Relaxed structures: Ni3Ag3Sn2

In Ni3Ag3Sn2, every Ni atom was replaced by Pd or Au. Each began in the structure of Ni3Ag3Sn2, and the atoms and the lattice relaxed within its symmetry.

Ni3Ag3Sn2 (P-6m2), relaxed in AM05 (VASP):
{"group": "P-6m2", "cell": {"a": 5.646, "c": 4.412}, "sites": [["Ag", "3j", 0.5065, 0.0131, 0], ["Ni", "3k", 0.3164, 0.1582, 0.5], ["Sn", "1a", 0, 0, 0], ["Sn", "1d", "1/3", "2/3", 0.5]]}

Ni3Ag3Sn2 (P-6m2), relaxed in TM (VASP):
{"group": "P-6m2", "cell": {"a": 5.64, "c": 4.437}, "sites": [["Ag", "3j", 0.5061, 0.0123, 0], ["Ni", "3k", 0.316, 0.158, 0.5], ["Sn", "1a", 0, 0, 0], ["Sn", "1d", "1/3", "2/3", 0.5]]}

Ni3Ag3Sn2 (P-6m2), relaxed in r2SCAN+rVV10 (our DFT code):
{"group": "P-6m2", "cell": {"a": 5.67, "c": 4.426}, "sites": [["Ag", "3j", 0.507, 0.0139, 0], ["Ni", "3k", 0.3128, 0.1564, 0.5], ["Sn", "1a", 0, 0, 0], ["Sn", "1d", "1/3", "2/3", 0.5]]}

Ni3Ag3Sn2 (P-6m2), relaxed in HSE06 (our DFT code):
{"group": "P-6m2", "cell": {"a": 5.729, "c": 4.43}, "sites": [["Ag", "3j", 0.507, 0.014, 0], ["Ni", "3k", 0.3063, 0.1532, 0.5], ["Sn", "1a", 0, 0, 0], ["Sn", "1d", "1/3", "2/3", 0.5]]}

Pd3Ag3Sn2 (P-6m2), relaxed in AM05 (VASP):
{"group": "P-6m2", "cell": {"a": 5.781, "c": 4.61}, "sites": [["Ag", "3j", 0.5039, 0.0078, 0], ["Pd", "3k", 0.3292, 0.1646, 0.5], ["Sn", "1a", 0, 0, 0], ["Sn", "1d", "1/3", "2/3", 0.5]]}

Pd3Ag3Sn2 (P-6m2), relaxed in r2SCAN+rVV10 (our DFT code):
{"group": "P-6m2", "cell": {"a": 5.818, "c": 4.625}, "sites": [["Ag", "3j", 0.5042, 0.0084, 0], ["Pd", "3k", 0.3289, 0.1645, 0.5], ["Sn", "1a", 0, 0, 0], ["Sn", "1d", "1/3", "2/3", 0.5]]}

Pd3Ag3Sn2 (P-6m2), relaxed in HSE06 (our DFT code):
{"group": "P-6m2", "cell": {"a": 5.865, "c": 4.644}, "sites": [["Ag", "3j", 0.5038, 0.0076, 0], ["Pd", "3k", 0.327, 0.1635, 0.5], ["Sn", "1a", 0, 0, 0], ["Sn", "1d", "1/3", "2/3", 0.5]]}

Au3Ag3Sn2 (P-6m2), relaxed in AM05 (VASP):
{"group": "P-6m2", "cell": {"a": 5.973, "c": 4.726}, "sites": [["Ag", "3j", 0.5017, 0.0034, 0], ["Au", "3k", 0.341, 0.1705, 0.5], ["Sn", "1a", 0, 0, 0], ["Sn", "1d", "1/3", "2/3", 0.5]]}

Au3Ag3Sn2 (P-6m2), relaxed in TM (VASP):
{"group": "P-6m2", "cell": {"a": 5.97, "c": 4.75}, "sites": [["Ag", "3j", 0.5016, 0.0032, 0], ["Au", "3k", 0.34, 0.17, 0.5], ["Sn", "1a", 0, 0, 0], ["Sn", "1d", "1/3", "2/3", 0.5]]}

Au3Ag3Sn2 (P-6m2), relaxed in r2SCAN+rVV10 (our DFT code):
{"group": "P-6m2", "cell": {"a": 6.017, "c": 4.742}, "sites": [["Ag", "3j", 0.5018, 0.0036, 0], ["Au", "3k", 0.3416, 0.1708, 0.5], ["Sn", "1a", 0, 0, 0], ["Sn", "1d", "1/3", "2/3", 0.5]]}

Au3Ag3Sn2 (P-6m2), relaxed in HSE06 (our DFT code):
{"group": "P-6m2", "cell": {"a": 6.045, "c": 4.812}, "sites": [["Ag", "3j", 0.5015, 0.0031, 0], ["Au", "3k", 0.3407, 0.1703, 0.5], ["Sn", "1a", 0, 0, 0], ["Sn", "1d", "1/3", "2/3", 0.5]]}

Au3Ag3Sn2 (P-6m2), held on the lattice of Ni3Ag3Sn2, relaxed in r2SCAN (our DFT code):
{"group": "P-6m2", "cell": {"a": 5.708, "c": 4.438}, "sites": [["Ag", "3j", 0.5003, 0.0005, 0], ["Au", "3k", 0.3376, 0.1688, 0.5], ["Sn", "1a", 0, 0, 0], ["Sn", "1d", "1/3", "2/3", 0.5]]}

Au3Ag3Sn2 (P-6m2), held on the lattice of Ni3Ag3Sn2, relaxed in PBEsol (our DFT code):
{"group": "P-6m2", "cell": {"a": 5.657, "c": 4.413}, "sites": [["Ag", "3j", 0.5003, 0.0005, 0], ["Au", "3k", 0.3375, 0.1688, 0.5], ["Sn", "1a", 0, 0, 0], ["Sn", "1d", "1/3", "2/3", 0.5]]}

Au3Ag3Sn2 (P-6m2), held on the lattice of Ni3Ag3Sn2, relaxed in AM05 (VASP):
{"group": "P-6m2", "cell": {"a": 5.645, "c": 4.412}, "sites": [["Ag", "3j", 0.5003, 0.0005, 0], ["Au", "3k", 0.3374, 0.1687, 0.5], ["Sn", "1a", 0, 0, 0], ["Sn", "1d", "1/3", "2/3", 0.5]]}

Au3Ag3Sn2 (P-6m2), held on the lattice of Ni3Ag3Sn2, relaxed in r2SCAN+rVV10 (our DFT code):
{"group": "P-6m2", "cell": {"a": 5.67, "c": 4.426}, "sites": [["Ag", "3j", 0.5002, 0.0005, 0], ["Au", "3k", 0.3374, 0.1687, 0.5], ["Sn", "1a", 0, 0, 0], ["Sn", "1d", "1/3", "2/3", 0.5]]}

Au3Ag3Sn2 (P-6m2), held on the lattice of Ni3Ag3Sn2, relaxed in HSE06 (our DFT code):
{"group": "P-6m2", "cell": {"a": 5.729, "c": 4.43}, "sites": [["Ag", "3j", 0.5001, 0.0002, 0], ["Au", "3k", 0.3371, 0.1686, 0.5], ["Sn", "1a", 0, 0, 0], ["Sn", "1d", "1/3", "2/3", 0.5]]}
